Relaxed structures: PbCdSTe

Hydrostatic pressure was applied to PbCdSTe. The atoms and the lattice relaxed at each pressure.

PbCdSTe (R3m), unstable to distortion according to a learned potential, relaxed in vdW-DF-cx (SIESTA):
{"group": "R3m", "cell": {"a": 4.25, "c": 41.225}, "sites": [["Cd", "3a", 0, 0, 0.2553], ["Cd", "3a", 0, 0, 0.5038], ["Pb", "3a", 0, 0, 0.7454], ["Pb", "3a", 0, 0, 0.9965], ["S", "3a", 0, 0, 0.3705], ["S", "3a", 0, 0, 0.621], ["Te", "3a", 0, 0, 0.1285], ["Te", "3a", 0, 0, 0.879]]}

PbCdSTe (R3m), at 0.5 GPa, relaxed in HSE06 (VASP):
{"group": "R3m", "cell": {"a": 4.241, "c": 41.389}, "sites": [["Cd", "3a", 0, 0, 0.4963], ["Cd", "3a", 0, 0, 0.7447], ["Pb", "3a", 0, 0, 0.003], ["Pb", "3a", 0, 0, 0.2546], ["S", "3a", 0, 0, 0.3784], ["S", "3a", 0, 0, 0.6294], ["Te", "3a", 0, 0, 0.1214], ["Te", "3a", 0, 0, 0.8721]]}

PbCdSTe (R3m), at 0.5 GPa, relaxed in PBEsol (VASP):
{"group": "R3m", "cell": {"a": 4.202, "c": 40.793}, "sites": [["Cd", "3a", 0, 0, 0.2553], ["Cd", "3a", 0, 0, 0.5037], ["Pb", "3a", 0, 0, 0.7451], ["Pb", "3a", 0, 0, 0.9967], ["S", "3a", 0, 0, 0.3706], ["S", "3a", 0, 0, 0.6215], ["Te", "3a", 0, 0, 0.1282], ["Te", "3a", 0, 0, 0.8789]]}

PbCdSTe (R3m), at 0.5 GPa, relaxed in vdW-DF-cx (SIESTA):
{"group": "R3m", "cell": {"a": 4.239, "c": 41.095}, "sites": [["Cd", "3a", 0, 0, 0.2553], ["Cd", "3a", 0, 0, 0.5038], ["Pb", "3a", 0, 0, 0.7454], ["Pb", "3a", 0, 0, 0.9964], ["S", "3a", 0, 0, 0.3705], ["S", "3a", 0, 0, 0.621], ["Te", "3a", 0, 0, 0.1285], ["Te", "3a", 0, 0, 0.879]]}

PbCdSTe (R3m), at 1 GPa, relaxed in HSE06 (VASP):
{"group": "R3m", "cell": {"a": 4.229, "c": 41.26}, "sites": [["Cd", "3a", 0, 0, 0.4963], ["Cd", "3a", 0, 0, 0.7447], ["Pb", "3a", 0, 0, 0.0031], ["Pb", "3a", 0, 0, 0.2546], ["S", "3a", 0, 0, 0.3784], ["S", "3a", 0, 0, 0.6294], ["Te", "3a", 0, 0, 0.1213], ["Te", "3a", 0, 0, 0.8721]]}

PbCdSTe (R3m), at 1 GPa, relaxed in PBEsol (VASP):
{"group": "R3m", "cell": {"a": 4.191, "c": 40.672}, "sites": [["Cd", "3a", 0, 0, 0.2554], ["Cd", "3a", 0, 0, 0.5037], ["Pb", "3a", 0, 0, 0.7451], ["Pb", "3a", 0, 0, 0.9966], ["S", "3a", 0, 0, 0.3705], ["S", "3a", 0, 0, 0.6215], ["Te", "3a", 0, 0, 0.1282], ["Te", "3a", 0, 0, 0.879]]}

PbCdSTe (R3m), at 1 GPa, relaxed in r2SCAN (VASP):
{"group": "R3m", "cell": {"a": 4.238, "c": 41.296}, "sites": [["Cd", "3a", 0, 0, 0.2553], ["Cd", "3a", 0, 0, 0.5037], ["Pb", "3a", 0, 0, 0.7453], ["Pb", "3a", 0, 0, 0.9968], ["S", "3a", 0, 0, 0.3705], ["S", "3a", 0, 0, 0.6216], ["Te", "3a", 0, 0, 0.1279], ["Te", "3a", 0, 0, 0.8788]]}

PbCdSTe (R3m), at 1 GPa, relaxed in vdW-DF-cx (SIESTA):
{"group": "R3m", "cell": {"a": 4.228, "c": 40.993}, "sites": [["Cd", "3a", 0, 0, 0.2553], ["Cd", "3a", 0, 0, 0.5039], ["Pb", "3a", 0, 0, 0.7454], ["Pb", "3a", 0, 0, 0.9964], ["S", "3a", 0, 0, 0.3705], ["S", "3a", 0, 0, 0.621], ["Te", "3a", 0, 0, 0.1285], ["Te", "3a", 0, 0, 0.879]]}

PbCdSTe (R3m), at 1.5 GPa, relaxed in HSE06 (VASP):
{"group": "R3m", "cell": {"a": 4.218, "c": 41.136}, "sites": [["Cd", "3a", 0, 0, 0.2553], ["Cd", "3a", 0, 0, 0.5037], ["Pb", "3a", 0, 0, 0.7454], ["Pb", "3a", 0, 0, 0.9969], ["S", "3a", 0, 0, 0.3706], ["S", "3a", 0, 0, 0.6216], ["Te", "3a", 0, 0, 0.1279], ["Te", "3a", 0, 0, 0.8787]]}

PbCdSTe (R3m), at 1.5 GPa, relaxed in PBEsol (VASP):
{"group": "R3m", "cell": {"a": 4.181, "c": 40.553}, "sites": [["Cd", "3a", 0, 0, 0.4963], ["Cd", "3a", 0, 0, 0.7446], ["Pb", "3a", 0, 0, 0.0034], ["Pb", "3a", 0, 0, 0.2549], ["S", "3a", 0, 0, 0.3785], ["S", "3a", 0, 0, 0.6295], ["Te", "3a", 0, 0, 0.121], ["Te", "3a", 0, 0, 0.8719]]}

PbCdSTe (R3m), at 1.5 GPa, relaxed in r2SCAN (VASP):
{"group": "R3m", "cell": {"a": 4.228, "c": 41.174}, "sites": [["Cd", "3a", 0, 0, 0.2553], ["Cd", "3a", 0, 0, 0.5037], ["Pb", "3a", 0, 0, 0.7453], ["Pb", "3a", 0, 0, 0.9968], ["S", "3a", 0, 0, 0.3705], ["S", "3a", 0, 0, 0.6216], ["Te", "3a", 0, 0, 0.1279], ["Te", "3a", 0, 0, 0.8788]]}

PbCdSTe (R3m), at 1.5 GPa, relaxed in vdW-DF-cx (SIESTA):
{"group": "R3m", "cell": {"a": 4.217, "c": 40.889}, "sites": [["Cd", "3a", 0, 0, 0.2554], ["Cd", "3a", 0, 0, 0.5039], ["Pb", "3a", 0, 0, 0.7454], ["Pb", "3a", 0, 0, 0.9965], ["S", "3a", 0, 0, 0.3704], ["S", "3a", 0, 0, 0.621], ["Te", "3a", 0, 0, 0.1284], ["Te", "3a", 0, 0, 0.8789]]}
